Tetragonal YAg2Zn2 from first principles

YAg2Zn2 was modelled from CaAg2Zn2 (I4/mmm) by replacing Ca by Y.

The geometry is from PBEsol (420 eV cutoff) under symmetry constraints. Values from the hybrid HSE06, the machine-learned potential SevenNet-l3i5 and r2SCAN follow a separate relaxation.

Computing times, on virtual CPUs of a shared AMD EPYC server
Method | k-points | One run
PBEsol | 10×10×10 | 28 s on 1 CPU
r2SCAN | 10×10×10 | 24 s on 1 CPU
HSE06 | 8×8×8 | 29 s on 6 CPUs
SevenNet-l3i5 | n/a | under 1 s on 1 CPU
One run is the wall time to compute the 5-atom cell from scratch, at fixed geometry with those k-points, plus any analysis of its bands, orbitals and charges, which differs between methods.

PBEsol: This metal's shear constants change too much with the k-mesh or smearing to give. HSE06 tends to make a metal's bands too wide and its moments too large, so a GGA is often nearer to measurement. The density of states is a broadened average over interpolated bands, and can be 20% or more from the value at the Fermi level itself.

{"space_group": "I4/mmm (No. 139)", "abc_angstrom": [4.054, 4.054, 11.344], "angles": [90, 90, 90], "sites": [["Y", "2a", 0, 0, 0], ["Zn", "4e", 0, 0, 0.3941], ["Ag", "4d", 0, 0.5, 0.25]]}

At 0 K, SevenNet-l3i5 finds almost no stiffness against one strain.

Property | PBEsol | HSE06 | SevenNet-l3i5 | r2SCAN
Formation energy (eV/atom) | −0.243 | −0.230 | −0.290 | −0.249
Volume per atom (Å³) | 18.64 | 19.75 | 19.93 | 19.19
Bulk modulus (GPa) | 91 | n/a | n/a | 86
Density of states at E_F (states/eV per atom) | 0.53 | 0.45 | n/a | 0.49
Highest phonon at Γ (cm⁻¹) | 240 | 223 | 224 | 230

It has no band gap in PBEsol. It has none in HSE06 either.